Mg2AuIn (Cmmm)

The starting structure is a calculated one from the Alexandria database (agm003170814).

r2SCAN: meta-GGA DFT (our DFT code), gave the structure
PBEsol: plane-wave DFT (our DFT code), relaxed for itself

Computing times, on virtual CPUs of a shared AMD EPYC server
Method | k-points | One run
r2SCAN (our DFT code) | 7×7×10 | 37 s on 1 CPU
r2SCAN (VASP) | 7×7×10 | not given
PBEsol (our DFT code) | 7×7×10 | 21 s on 1 CPU
r2SCAN+rVV10 (our DFT code) | 7×7×10 | 20 s on 1 CPU
HSE06 (VASP) | 8×8×10 | not given
One run is the wall time to compute the 4-atom cell from scratch, at fixed geometry with those k-points, plus any analysis of its bands, orbitals and charges, which differs between methods. HSE06 (VASP) takes its exact exchange from every second k-point along each axis.

The plasma energy is the unscreened one, from the bands' slopes on the Fermi surface, which was sampled on a fine grid of its own, and not on the k-mesh. It is not the plasmon's energy, which is shifted by transitions between bands. Among metals that have been measured, Drude fits to optical data mostly come within 10% of such values for simple and noble metals. They are up to about 40% lower for transition metals and their compounds, and lower still for strongly correlated ones. The mean over directions is a root mean square. Spin-orbit coupling can matter with Au: in tests on metals with 5d elements, it lowered the plasma energy by 5% typically and 17% at most. The product ρλ of resistivity and mean free path follows from the Fermi surface alone, which was sampled on a fine grid of its own, and not on the k-mesh. It assumes one mean free path λ for all electrons, and gives neither ρ nor λ by itself. The smaller it is, the less resistivity a thin film's or wire's surfaces add. As a guide to real films it is rough: among metals that have been measured, fits to resistivity against thickness match it for some, and are larger for most, at times tenfold. The mean over directions is a harmonic one. Spin-orbit coupling can matter with Au: in tests on W and Pt, it raised ρλ by 10 to 25%.

Property | Method and value
Formation energy (eV/atom) | r2SCAN gives −0.319, PBEsol gives −0.309
Volume per atom (Å³) | r2SCAN gives 19.73, PBEsol gives 19.49
Drude plasma energy (mean over directions), in eV | r2SCAN gives 8.19, PBEsol gives 8.21
Resistivity times mean free path, ρλ (mean over directions), in 10⁻¹⁶ Ω m² | r2SCAN gives 9.73, PBEsol gives 9.42

It has no band gap in r2SCAN. It has none in HSE06 either. The hybrid HSE06 in our DFT code has no result, as it relaxes the parent to another structure. The hybrid HISS in our DFT code has no result, as its relaxation didn't settle in 14 steps.

At 0 K, PBEsol finds an imaginary vibration in a supercell of 144 atoms, which may only come from too few k-points.

data_Mg2AuIn
_symmetry_space_group_name_H-M 'Cmmm'
_symmetry_Int_Tables_number 65
_cell_length_a 6.214
_cell_length_b 7.405
_cell_length_c 3.431
_cell_angle_alpha 90
_cell_angle_beta 90
_cell_angle_gamma 90
loop_
_atom_site_label
_atom_site_fract_x
_atom_site_fract_y
_atom_site_fract_z
Mg1 0.25 0.25 0
In1 0 0 0.5
Au1 0 0.5 0.5